CaPtSn2Si (I4mm)

This crystal was modelled from BaPtSn3 (I4mm) by replacing 33.3% of the Sn by Si in an ordered pattern, then replacing Ba by Ca.

How was it computed?
Structure relaxed by PBEsol in our DFT code. Relaxed separately: the hybrid HSE06 (our DFT code), the machine-learned potential PET-OMat-S and the hybrid HISS (our DFT code).

Computing times, on virtual CPUs of a shared AMD EPYC server
Method | k-points | One run
PBEsol (our DFT code) | 9×9×9 | 39 s on 1 CPU
r2SCAN (our DFT code) | 9×9×9 | 39 s on 1 CPU
MS1 (VASP) | 9×9×9 | not given
HSE06 (our DFT code) | 7×7×7 | 50 s on 4 CPUs
HISS (our DFT code) | 7×7×7 | 60 s on 4 CPUs
PET-OMat-S | n/a | under 1 s on 1 CPU
One run is the wall time to compute the 5-atom cell from scratch, at fixed geometry with those k-points, plus any analysis of its bands, orbitals and charges, which differs between methods.

HSE06 tends to make a metal's bands too wide and its moments too large, so a GGA is often nearer to measurement. HISS tends to make a metal's bands too wide and its moments too large, so a GGA is often nearer to measurement. HISS is a doubly range-separated hybrid on PBE, with exact exchange only at middle range. The density of states is a broadened average over interpolated bands, and can be 20% or more from the value at the Fermi level itself.

Where are the atoms?
The crystal is tetragonal (I4mm). Its primitive cell in POSCAR format:
CaPtSn2Si
1.0
0 -4.5664 0
-4.5664 0 0
2.2832 -2.2832 -5.3381
Si Sn Ca Pt
1 2 1 1
Direct
0.5845 0.4155 0.831
0.7392 0.7608 0.5216
0.2392 0.2608 0.5216
0.9951 0.0049 0.0097
0.3708 0.6292 0.2584

What is known of its stability?
At 0 K, PBEsol finds no imaginary vibration at the zone centre.

What does the calculation predict?
Formation energy (eV/atom): PBEsol gives −0.579, HSE06 gives −0.576, PET-OMat-S gives −0.530
Volume per atom (Å³): PBEsol gives 22.26, HSE06 gives 22.51, PET-OMat-S gives 23.20, HISS gives 22.26
Bulk modulus (GPa): PBEsol gives 82, HSE06 gives 82, PET-OMat-S gives 71
Density of states at E_F (states/eV per atom): PBEsol gives 0.27, HSE06 gives 0.19, HISS gives 0.18
Shear modulus (GPa): PBEsol gives 26, HSE06 gives 32, PET-OMat-S gives 16
Debye temperature from elasticity (K): PBEsol gives 220, HSE06 gives 245, PET-OMat-S gives 177
Highest phonon at Γ (cm⁻¹): PBEsol gives 390, HSE06 gives 389, PET-OMat-S gives 383, HISS gives 396

It has no band gap in PBEsol. It has none in HSE06 or HISS either.